Crystal record: LaSc3O6 (P3m1)

This crystal was modelled from LaY3O6 (P3m1; itself made from Y2O3 by substitution) by replacing Y by Sc.

The geometry is from PBEsol (our DFT code, 420 eV cutoff) under symmetry constraints. Single-point runs followed with the hybrid HSE06 (our DFT code) and r2SCAN (VASP). Values from the machine-learned potential MACE-MPA-0 follow a separate relaxation.

Computing times, on virtual CPUs of a shared Intel Xeon (Granite Rapids) server
Method | k-points | One run
PBEsol (our DFT code) | 10×10×3 | 99 s on 1 CPU
r2SCAN (VASP) | 10×10×3 | not given
HSE06 (our DFT code) | 6×6×2 | 5.3 min on 1 CPU
MACE-MPA-0 | n/a | under 1 s on 1 CPU
One run is the wall time to compute the 10-atom cell from scratch, at fixed geometry with those k-points, plus any analysis of its bands, orbitals and charges, which differs between methods.

A machine-learned potential finds that this structure, once disturbed, distorts and gains at least 46 meV per atom.

Band gap (eV): PBEsol gives 3.25, HSE06 gives 4.93, r2SCAN gives 3.74
Formation energy (eV/atom): PBEsol gives −3.410
Volume per atom (Å³): PBEsol gives 12.12, MACE-MPA-0 gives 12.62
Harmonic-mean electron mass (m_e): PBEsol gives 1.237, r2SCAN gives 1.227
Harmonic-mean hole mass (m_e): PBEsol gives 1.40, r2SCAN gives 1.58

In PBEsol the gap is indirect; the valence edge is mainly O p; the conduction edge is mainly Sc d.

At 0 K, MACE-MPA-0 finds it unstable against strain.

The crystal is trigonal (P3m1). Its primitive cell in POSCAR format:
LaSc3O6
1.0
-3.5256 0 0
1.7628 3.0532 0
0 0 -11.255
O Sc La
6 3 1
Direct
0.6667 0.3333 0.8293
0.3333 0.6667 0.6857
0 0 0.9861
0.6667 0.3333 0.3006
0.3333 0.6667 0.1489
0 0 0.5175
0.6667 0.3333 0.6498
0.3333 0.6667 0.8814
0.6667 0.3333 0.1146
0.3333 0.6667 0.3861

La has 7 O at 2.25 to 2.67 Å; Sc has 7 O at 2.02 to 2.52 Å.